Relaxed structures: Cr2Se3

In Cr2Se3, every Se atom was replaced by S or Te. Each began in the structure of Cr2Se3, and the atoms and the lattice relaxed within its symmetry.

Cr2S3 (R-3), spin-polarized, not the ground state, relaxed in PBE (GPAW):
{"group": "R-3", "cell": {"a": 6.022, "c": 16.872}, "sites": [["Cr", "3a", 0, 0, 0], ["Cr", "3b", 0, 0, 0.5], ["Cr", "6c", 0, 0, 0.3214], ["S", "18f", 0.0104, 0.6898, 0.589]]}

Cr2Te3 (R-3), spin-polarized, relaxed in PBE (GPAW):
{"group": "R-3", "cell": {"a": 6.88, "c": 18.402}, "sites": [["Cr", "3a", 0, 0, 0], ["Cr", "3b", 0, 0, 0.5], ["Cr", "6c", 0, 0, 0.3279], ["Te", "18f", 0.0014, 0.3395, 0.2519]]}

Cr2S3 (R-3), held on the lattice of Cr2Se3, spin-polarized, relaxed in PBE (GPAW):
{"group": "R-3", "cell": {"a": 6.345, "c": 17.615}, "sites": [["Cr", "3a", 0, 0, 0], ["Cr", "3b", 0, 0, 0.5], ["Cr", "6c", 0, 0, 0.3207], ["S", "18f", 0.0121, 0.7025, 0.5947]]}
